Relaxed structures: Ta3W2Cu

In Ta3W2Cu, a fraction x of the Cu atoms was replaced by Rh. Every composition used one cell of 12 atoms with 2 of these sites, and the atoms and the lattice relaxed.

Ta3W2Cu (P4/mmm), relaxed in SOGGA11 (VASP):
{"group": "P4/mmm", "cell": {"a": 3.276, "c": 9.436}, "sites": [["Cu", "1d", 0.5, 0.5, 0.5], ["Ta", "1a", 0, 0, 0], ["Ta", "2g", 0, 0, 0.3331], ["W", "2h", 0.5, 0.5, 0.1742]]}

Ta3W2Cu (P4/mmm), relaxed in r2SCAN+D3(BJ)-ATM (our DFT code):
{"group": "P4/mmm", "cell": {"a": 3.233, "c": 9.252}, "sites": [["Cu", "1d", 0.5, 0.5, 0.5], ["Ta", "1a", 0, 0, 0], ["Ta", "2g", 0, 0, 0.3398], ["W", "2h", 0.5, 0.5, 0.1753]]}

Ta3W2Cu (P4/mmm), relaxed in HISS (our DFT code):
{"group": "P4/mmm", "cell": {"a": 3.232, "c": 9.34}, "sites": [["Cu", "1d", 0.5, 0.5, 0.5], ["Ta", "1a", 0, 0, 0], ["Ta", "2g", 0, 0, 0.3357], ["W", "2h", 0.5, 0.5, 0.1742]]}

Ta6W4CuRh (I4/mmm), relaxed in PBEsol (our DFT code):
{"group": "I4/mmm", "cell": {"a": 4.551, "c": 18.744}, "sites": [["Cu", "2a", 0, 0, 0], ["Rh", "2b", 0, 0, 0.5], ["Ta", "4d", 0, 0.5, 0.25], ["Ta", "8g", 0, 0.5, 0.0824], ["W", "4e", 0, 0, 0.1628], ["W", "4e", 0, 0, 0.3355]]}

Ta6W4CuRh (I4/mmm), relaxed in SOGGA11 (VASP):
{"group": "I4/mmm", "cell": {"a": 4.614, "c": 19.08}, "sites": [["Cu", "2a", 0, 0, 0], ["Rh", "2b", 0, 0, 0.5], ["Ta", "4d", 0, 0.5, 0.25], ["Ta", "8g", 0, 0.5, 0.0839], ["W", "4e", 0, 0, 0.1628], ["W", "4e", 0, 0, 0.3353]]}

Ta6W4CuRh (I4/mmm), relaxed in r2SCAN+D3(BJ)-ATM (our DFT code):
{"group": "I4/mmm", "cell": {"a": 4.562, "c": 18.837}, "sites": [["Cu", "2a", 0, 0, 0], ["Rh", "2b", 0, 0, 0.5], ["Ta", "4d", 0, 0.5, 0.25], ["Ta", "8g", 0, 0.5, 0.0825], ["W", "4e", 0, 0, 0.1628], ["W", "4e", 0, 0, 0.3355]]}

Ta6W4CuRh (I4/mmm), relaxed in HSE06 (our DFT code):
{"group": "I4/mmm", "cell": {"a": 4.565, "c": 18.933}, "sites": [["Cu", "2a", 0, 0, 0], ["Rh", "2b", 0, 0, 0.5], ["Ta", "4d", 0, 0.5, 0.25], ["Ta", "8g", 0, 0.5, 0.0829], ["W", "4e", 0, 0, 0.1631], ["W", "4e", 0, 0, 0.3354]]}

Ta6W4CuRh (I4/mmm), relaxed in HISS (our DFT code):
{"group": "I4/mmm", "cell": {"a": 4.556, "c": 18.912}, "sites": [["Cu", "2a", 0, 0, 0], ["Rh", "2b", 0, 0, 0.5], ["Ta", "4d", 0, 0.5, 0.25], ["Ta", "8g", 0, 0.5, 0.0828], ["W", "4e", 0, 0, 0.1632], ["W", "4e", 0, 0, 0.3354]]}

Ta3W2Rh (P4/mmm), relaxed in r2SCAN (our DFT code):
{"group": "P4/mmm", "cell": {"a": 3.221, "c": 9.573}, "sites": [["Rh", "1d", 0.5, 0.5, 0.5], ["Ta", "1a", 0, 0, 0], ["Ta", "2g", 0, 0, 0.3326], ["W", "2h", 0.5, 0.5, 0.1709]]}

Ta3W2Rh (P4/mmm), relaxed in PBEsol (our DFT code):
{"group": "P4/mmm", "cell": {"a": 3.206, "c": 9.504}, "sites": [["Rh", "1d", 0.5, 0.5, 0.5], ["Ta", "1a", 0, 0, 0], ["Ta", "2g", 0, 0, 0.3331], ["W", "2h", 0.5, 0.5, 0.1708]]}

Ta3W2Rh (P4/mmm), relaxed in r2SCAN+D3(BJ)-ATM (our DFT code):
{"group": "P4/mmm", "cell": {"a": 3.214, "c": 9.552}, "sites": [["Rh", "1d", 0.5, 0.5, 0.5], ["Ta", "1a", 0, 0, 0], ["Ta", "2g", 0, 0, 0.3327], ["W", "2h", 0.5, 0.5, 0.1709]]}

Ta3W2Rh (P4/mmm), relaxed in HSE06 (our DFT code):
{"group": "P4/mmm", "cell": {"a": 3.214, "c": 9.578}, "sites": [["Rh", "1d", 0.5, 0.5, 0.5], ["Ta", "1a", 0, 0, 0], ["Ta", "2g", 0, 0, 0.3321], ["W", "2h", 0.5, 0.5, 0.1711]]}

Ta3W2Rh (P4/mmm), relaxed in HISS (our DFT code):
{"group": "P4/mmm", "cell": {"a": 3.206, "c": 9.574}, "sites": [["Rh", "1d", 0.5, 0.5, 0.5], ["Ta", "1a", 0, 0, 0], ["Ta", "2g", 0, 0, 0.3318], ["W", "2h", 0.5, 0.5, 0.1711]]}
